Relaxed structures: Sc3AlO6

One point defect at a time was put into Sc3AlO6: O vacancy (site 2 of 2); Sc-on-Al antisite; F interstitial. The perfect cell has 40 atoms. Its lattice was held, and the atoms relaxed.

A neutral O vacancy (site 2 of 2) in Sc3AlO6 (R3), 40-atom cell, relaxed in PBEsol:
39
Lattice="5.1848 2.9934 -4.5929 5.1848 -2.9934 4.5929 0 -5.9869 -4.5929" pbc="T T T"
Al 5.18 -2.992 -7.112
O 5.982 -4.246 -5.798
O 3.689 -3.057 -5.796
O 5.864 -1.671 -5.809
Sc 2.559 -4.495 -4.931
Sc 7.783 -4.492 -4.904
Sc 5.189 0.01 -4.895
Sc 5.198 -2.967 -4.211
O 1.663 -5.807 -3.441
O 6.855 -5.812 -3.438
O 9.388 -4.634 -3.433
O 1.921 -3.034 -3.44
O 7.096 -3.021 -3.432
O 4.263 -1.317 -3.43
O 6.799 -0.135 -3.431
O 4.506 1.468 -3.429
Al 5.175 -5.993 -2.536
Al 2.599 -1.506 -2.528
Al 7.776 -1.493 -2.52
Sc 2.585 -4.488 -1.963
Sc 7.782 -4.491 -1.964
Sc 5.185 0.011 -1.944
O 5.949 -7.255 -1.221
O 3.682 -6.028 -1.218
O 5.89 -4.672 -1.216
O 3.397 -2.767 -1.231
O 8.573 -2.761 -1.211
O 1.109 -1.556 -1.216
O 6.286 -1.547 -1.212
O 3.289 -0.175 -1.211
O 8.479 -0.178 -1.214
Sc 5.187 -2.996 -0.321
Sc 5.183 -5.985 0.383
Sc 2.602 -1.485 0.391
Sc 7.779 -1.502 0.387
O 4.252 -4.322 1.154
O 6.801 -3.147 1.154
O 4.514 -1.556 1.15
Sc 5.182 -3.009 2.616

A neutral Sc-on-Al antisite in Sc3AlO6 (R3), 40-atom cell, relaxed in PBEsol:
{"group": "R3", "cell": {"a": 10.37, "c": 13.779}, "sites": [["Al", "9b", 0.0008, 0.4998, 0.8506], ["O", "9b", 0.0011, 0.818, 0.5822], ["O", "9b", 0.0046, 0.3201, 0.5811], ["O", "9b", 0.0076, 0.6474, 0.7565], ["O", "9b", 0.0187, 0.8552, 0.2507], ["O", "9b", 0.0192, 0.1911, 0.0874], ["O", "9b", 0.1514, 0.004, 0.7484], ["O", "9b", 0.169, 0.6868, 0.5848], ["O", "9b", 0.1753, 0.4808, 0.0887], ["Sc", "3a", 0, 0, 0.1435], ["Sc", "3a", 0, 0, 0.356], ["Sc", "3a", 0, 0, 0.6361], ["Sc", "3a", 0, 0, 0.8531], ["Sc", "9b", 0.002, 0.5014, 0.3567], ["Sc", "9b", 0.0058, 0.5039, 0.1429], ["Sc", "9b", 0.1686, 0.8314, 0.9739]]}

A neutral F interstitial in Sc3AlO6 (R3), 40-atom cell, spin-polarized, relaxed in PBEsol:
41
Lattice="5.1848 2.9934 -4.5929 5.1848 -2.9934 4.5929 0 -5.9869 -4.5929" pbc="T T T"
Al 5.092 -2.952 -7.108
O 3.605 -2.986 -5.812
O 5.81 -1.656 -5.826
O 5.756 -4.247 -5.681
Sc 7.713 -4.456 -4.943
Sc 2.523 -4.436 -4.919
Sc 5.11 0.026 -4.921
Sc 5.117 -2.957 -4.175
O 1.496 -5.673 -3.534
O 6.698 -0.257 -3.538
O 6.796 -5.762 -3.449
O 4.11 -4.606 -3.414
O 9.307 -4.594 -3.449
O 1.867 -2.971 -3.448
O 7.04 -3.004 -3.448
O 4.169 -1.275 -3.447
O 4.468 1.482 -3.412
Al 2.528 -1.459 -2.55
Al 5.139 -5.927 -2.518
Al 7.73 -1.492 -2.512
F 7.701 1.517 -2.344
Sc 7.712 -4.455 -1.989
Sc 2.52 -4.438 -1.976
Sc 5.114 0.021 -1.973
O 5.904 -7.194 -1.237
O 5.849 -4.621 -1.221
O 8.499 -2.76 -1.219
O 3.338 -2.716 -1.237
O 1.037 -1.529 -1.236
O 6.248 -1.512 -1.235
O 3.215 -0.13 -1.236
O 3.68 -5.865 -1.099
O 8.517 -0.265 -1.088
Sc 5.139 -2.956 -0.326
Sc 2.533 -1.456 0.312
Sc 5.121 -5.945 0.412
Sc 7.719 -1.463 0.419
O 6.736 -3.124 1.146
O 4.581 -1.449 1.056
O 4.198 -4.25 1.179
Sc 5.138 -2.952 2.617
